Relaxed structures: Li4Sr3Ge2N6

One point defect at a time was put into Li4Sr3Ge2N6: N vacancy (4-fold site); Ge vacancy. The perfect cell has 45 atoms. Its lattice was held, and the atoms relaxed.

Li4Sr3Ge2N6 (C2/m), relaxed in r2SCAN:
{"group": "C2/m", "cell": {"a": 6.142, "b": 9.993, "c": 6.307, "beta": 91.37}, "sites": [["Ge", "4i", 0.1119, 0.5, 0.3208], ["Li", "8j", 0.137, 0.3206, 0.8811], ["N", "4i", 0.1987, 0.5, 0.6305], ["N", "8j", 0.2038, 0.3441, 0.1982], ["Sr", "2a", 0, 0, 0], ["Sr", "4h", 0, 0.1901, 0.5]]}

Li4Sr3Ge2N6 (C2/m), relaxed in PBEsol:
{"group": "C2/m", "cell": {"a": 6.111, "b": 9.972, "c": 6.277, "beta": 91.38}, "sites": [["Ge", "4i", 0.1132, 0.5, 0.321], ["Li", "8j", 0.1374, 0.3212, 0.8804], ["N", "4i", 0.2009, 0.5, 0.6325], ["N", "8j", 0.2056, 0.3435, 0.1983], ["Sr", "2a", 0, 0, 0], ["Sr", "4h", 0, 0.1897, 0.5]]}

Li4Sr3Ge2N6 (C2/m), relaxed in r2SCAN+D3(BJ)-ATM:
{"group": "C2/m", "cell": {"a": 6.121, "b": 9.944, "c": 6.279, "beta": 91.45}, "sites": [["Ge", "4i", 0.112, 0.5, 0.3206], ["Li", "8j", 0.1372, 0.3209, 0.8811], ["N", "4i", 0.1994, 0.5, 0.6314], ["N", "8j", 0.2036, 0.3437, 0.1979], ["Sr", "2a", 0, 0, 0], ["Sr", "4h", 0, 0.1903, 0.5]]}

A neutral N vacancy (4-fold site) in Li4Sr3Ge2N6 (C2/m), 45-atom cell, spin-polarized, relaxed in r2SCAN:
44
Lattice="3.2168 -4.9963 -6.3074 -3.2168 -4.9963 6.3074 -5.996 0 -6.3004" pbc="T T T"
N -0.887 -5.066 -10.286
N -4.716 -4.985 -8.614
Ge -0.457 -5.002 -8.342
N -1.075 -6.553 -7.558
N -1.097 -3.441 -7.573
Li -5.12 -3.211 -7.074
Li -5.152 -6.804 -7.048
Sr -2.959 -5.025 -6.32
Li -0.713 -6.762 -5.563
Li -0.67 -3.471 -5.591
Li -3.783 -8.258 -5.527
Li -3.916 -1.746 -5.53
N -4.787 -3.45 -5.05
N -4.803 -6.578 -5.048
N 1.378 -6.547 -5.039
N 1.332 -3.422 -5.046
Ge -5.369 -5.012 -4.284
Ge 0.804 -4.999 -4.252
N -1.118 -4.963 -3.975
Sr -6.066 -8.118 -3.171
Sr 0.064 -8.126 -3.168
Sr -2.989 -6.907 -3.17
Sr -3.065 -3.131 -3.095
Sr -6.07 -1.891 -3.135
Sr 0.067 -1.858 -3.146
N -4.871 -5.006 -2.323
Ge -6.787 -4.983 -2.019
Ge -0.641 -4.982 -2.023
N -7.37 -6.549 -1.255
N -7.37 -3.429 -1.252
N -1.229 -6.529 -1.243
N -1.222 -3.422 -1.247
Li -5.306 -6.801 -0.869
Li -2.219 -8.183 -0.771
Li -2.201 -1.738 -0.754
Li -5.303 -3.17 -0.711
Sr -0.064 -9.947 -0.052
Sr -2.989 -4.918 0.024
Li -0.819 -3.155 0.743
Li -0.873 -6.788 0.754
N -4.979 -3.351 1.259
Ge -5.335 -5.03 1.99
N -1.278 -4.999 2.328
N -4.982 -4.962 4.169

A neutral N vacancy (4-fold site) in Li4Sr3Ge2N6 (C2/m), 45-atom cell, spin-polarized, relaxed in PBEsol:
44
Lattice="3.2013 -4.9862 -6.2784 -3.2013 -4.9862 6.2784 -5.9649 0 -6.2704" pbc="T T T"
N -0.908 -5.049 -10.25
N -4.678 -4.974 -8.563
Ge -0.467 -4.992 -8.305
N -1.08 -6.549 -7.524
N -1.1 -3.427 -7.525
Li -5.126 -6.787 -7.023
Li -5.082 -3.213 -7.046
Sr -2.942 -5.027 -6.29
Li -0.673 -3.459 -5.55
Li -3.766 -8.253 -5.494
Li -0.708 -6.749 -5.535
Li -3.904 -1.728 -5.499
N -4.765 -6.574 -5.024
N 1.379 -6.539 -5.018
N -4.737 -3.437 -5.027
N 1.333 -3.405 -5.022
Ge -5.329 -5.001 -4.264
Ge 0.808 -4.987 -4.232
N -1.128 -4.937 -3.969
Sr -6.032 -8.113 -3.157
Sr 0.068 -8.124 -3.162
Sr -2.97 -6.892 -3.157
Sr -3.055 -3.135 -3.064
Sr -6.041 -1.88 -3.121
Sr 0.077 -1.854 -3.127
N -4.832 -4.992 -2.3
Ge -6.759 -4.97 -2.012
Ge -0.645 -4.971 -2.015
N -7.34 -6.541 -1.25
N -1.233 -6.525 -1.241
N -7.343 -3.416 -1.245
N -1.222 -3.409 -1.236
Li -5.271 -6.767 -0.872
Li -2.216 -8.16 -0.764
Li -2.186 -1.733 -0.754
Li -5.274 -3.176 -0.709
Sr -0.068 -9.919 -0.054
Sr -2.968 -4.905 0.029
Li -0.809 -3.15 0.742
Li -0.869 -6.767 0.756
N -4.943 -3.348 1.261
Ge -5.307 -5.034 1.983
N -1.282 -4.984 2.3
N -4.952 -4.967 4.132

A neutral N vacancy (4-fold site) in Li4Sr3Ge2N6 (C2/m), 45-atom cell, spin-polarized, relaxed in r2SCAN+D3(BJ)-ATM:
44
Lattice="3.2103 -4.9721 -6.2821 -3.2103 -4.9721 6.2821 -5.9707 0 -6.2685" pbc="T T T"
N -0.883 -5.038 -10.247
N -4.69 -4.961 -8.569
Ge -0.451 -4.977 -8.306
N -1.065 -6.525 -7.523
N -1.085 -3.418 -7.534
Li -5.129 -6.767 -7.014
Li -5.096 -3.2 -7.038
Sr -2.94 -5.003 -6.287
Li -0.669 -3.446 -5.563
Li -3.766 -8.221 -5.5
Li -0.706 -6.729 -5.539
Li -3.898 -1.735 -5.503
N -4.782 -6.551 -5.024
N 1.375 -6.52 -5.021
N -4.765 -3.428 -5.026
N 1.329 -3.4 -5.027
Ge -5.345 -4.988 -4.261
Ge 0.803 -4.974 -4.236
N -1.118 -4.938 -3.963
Sr -6.045 -8.075 -3.15
Sr 0.065 -8.087 -3.156
Sr -2.977 -6.879 -3.153
Sr -3.049 -3.109 -3.081
Sr -6.048 -1.883 -3.118
Sr 0.068 -1.849 -3.131
N -4.847 -4.981 -2.301
Ge -6.761 -4.958 -2.004
Ge -0.638 -4.959 -2.013
N -7.342 -6.521 -1.241
N -1.223 -6.505 -1.237
N -7.343 -3.408 -1.239
N -1.216 -3.402 -1.238
Li -5.286 -6.764 -0.855
Li -2.21 -8.147 -0.764
Li -5.284 -3.159 -0.708
Li -2.19 -1.727 -0.748
Sr -0.057 -9.899 -0.047
Sr -2.986 -4.893 0.019
Li -0.819 -3.147 0.742
Li -0.873 -6.75 0.752
N -4.963 -3.337 1.252
Ge -5.318 -5.013 1.979
N -1.277 -4.974 2.313
N -4.966 -4.943 4.151

A neutral Ge vacancy in Li4Sr3Ge2N6 (C2/m), 45-atom cell, spin-polarized, relaxed in r2SCAN:
44
Lattice="3.2168 -4.9963 -6.3074 -3.2168 -4.9963 6.3074 -5.996 0 -6.3004" pbc="T T T"
N -1.068 -4.996 -10.533
N -4.719 -4.996 -8.635
Li -5.085 -6.749 -7.057
Li -5.085 -3.244 -7.057
Sr -2.743 -4.996 -6.287
Li -3.799 -8.218 -5.536
Li -0.678 -6.878 -5.518
Li -0.678 -3.114 -5.518
Li -3.799 -1.775 -5.536
N -4.762 -6.555 -5.054
N 1.361 -6.549 -5.055
N -4.762 -3.438 -5.054
N 1.361 -3.444 -5.055
Ge -5.353 -4.996 -4.307
Ge 0.779 -4.996 -4.281
N -1.131 -4.996 -3.966
Sr -6.002 -8.172 -3.145
Sr 0.09 -8.068 -3.138
Sr -3.005 -6.903 -3.117
Sr -3.005 -3.09 -3.117
Sr 0.09 -1.924 -3.138
Sr -6.002 -1.82 -3.145
N -4.892 -4.996 -2.331
Ge -6.814 -4.996 -2.077
Ge -0.644 -4.996 -2.012
N -1.214 -6.564 -1.251
N -7.371 -6.549 -1.269
N -7.371 -3.444 -1.269
N -1.214 -3.428 -1.251
N -4.315 -8.244 -1.166
N -4.315 -1.749 -1.166
Li -2.278 -8.374 -0.835
Li -2.278 -1.618 -0.835
Li -5.367 -6.639 -0.739
Li -5.367 -3.354 -0.739
Sr -9.187 -4.996 -0.012
Sr -3.059 -4.996 0.074
Li -0.855 -6.841 0.718
Li -0.855 -3.152 0.718
N -4.943 -6.536 1.307
N -4.943 -3.457 1.307
Ge -5.602 -4.996 2.153
N -1.28 -4.996 2.295
N -4.895 -4.996 3.97

A neutral Ge vacancy in Li4Sr3Ge2N6 (C2/m), 45-atom cell, spin-polarized, relaxed in PBEsol:
44
Lattice="3.2013 -4.9862 -6.2784 -3.2013 -4.9862 6.2784 -5.9649 0 -6.2704" pbc="T T T"
N -1.093 -4.986 -10.498
N -4.688 -4.986 -8.585
Li -5.035 -6.724 -7.028
Li -5.035 -3.248 -7.028
Sr -2.691 -4.986 -6.256
Li -3.787 -8.24 -5.496
Li -0.668 -6.897 -5.496
Li -0.668 -3.076 -5.496
Li -3.787 -1.732 -5.496
N -4.72 -6.552 -5.033
N 1.354 -6.539 -5.041
N -4.72 -3.421 -5.033
N 1.354 -3.433 -5.041
Ge -5.315 -4.986 -4.298
Ge 0.771 -4.986 -4.265
N -1.147 -4.986 -3.956
Sr -5.961 -8.184 -3.141
Sr 0.083 -8.076 -3.102
Sr -2.995 -6.877 -3.097
Sr -2.995 -3.096 -3.097
Sr 0.083 -1.897 -3.102
Sr -5.961 -1.788 -3.141
N -4.846 -4.986 -2.313
Ge -6.779 -4.986 -2.08
Ge -0.65 -4.986 -2.003
N -7.327 -6.544 -1.269
N -7.327 -3.429 -1.269
N -4.313 -8.223 -1.167
N -1.226 -6.558 -1.243
N -1.226 -3.414 -1.243
N -4.313 -1.749 -1.167
Li -2.286 -8.425 -0.865
Li -2.286 -1.547 -0.865
Li -5.345 -6.621 -0.735
Li -5.345 -3.352 -0.735
Sr -3.058 -4.986 0.081
Li -0.861 -6.831 0.713
Li -0.861 -3.141 0.713
N -4.923 -6.52 1.327
N -4.923 -3.453 1.327
Ge -5.594 -4.986 2.234
N -1.273 -4.986 2.262
N -4.766 -4.986 3.972
Sr -3.184 -4.986 6.23

A neutral Ge vacancy in Li4Sr3Ge2N6 (C2/m), 45-atom cell, spin-polarized, relaxed in r2SCAN+D3(BJ)-ATM:
44
Lattice="3.2103 -4.9721 -6.2821 -3.2103 -4.9721 6.2821 -5.9707 0 -6.2685" pbc="T T T"
N -1.06 -4.972 -10.483
N -4.692 -4.972 -8.586
Li -5.066 -6.717 -7.022
Li -5.066 -3.227 -7.022
Sr -2.744 -4.972 -6.265
Li -3.783 -8.182 -5.511
Li -0.675 -6.832 -5.491
Li -0.675 -3.113 -5.491
Li -3.783 -1.762 -5.511
N -4.743 -6.528 -5.031
N 1.36 -6.522 -5.035
N -4.743 -3.417 -5.031
N 1.36 -3.423 -5.035
Ge -5.329 -4.972 -4.283
Ge 0.781 -4.972 -4.262
N -1.127 -4.972 -3.953
Sr -5.978 -8.132 -3.129
Sr 0.094 -8.028 -3.127
Sr -2.991 -6.875 -3.103
Sr -2.991 -3.069 -3.103
Sr 0.094 -1.916 -3.127
Sr -5.978 -1.812 -3.129
N -4.866 -4.972 -2.311
Ge -6.787 -4.972 -2.06
Ge -0.641 -4.972 -2.001
N -7.342 -6.522 -1.256
N -7.342 -3.422 -1.256
N -4.295 -8.212 -1.16
N -1.209 -6.537 -1.241
N -1.209 -3.407 -1.241
N -4.295 -1.732 -1.16
Li -2.265 -8.333 -0.829
Li -2.265 -1.611 -0.829
Li -5.344 -6.612 -0.731
Li -5.344 -3.332 -0.731
Sr -9.159 -4.972 -0.007
Sr -3.056 -4.972 0.068
Li -0.855 -6.799 0.72
Li -0.855 -3.146 0.72
N -4.928 -6.509 1.301
N -4.928 -3.435 1.301
Ge -5.584 -4.972 2.149
N -1.28 -4.972 2.282
N -4.879 -4.972 3.963
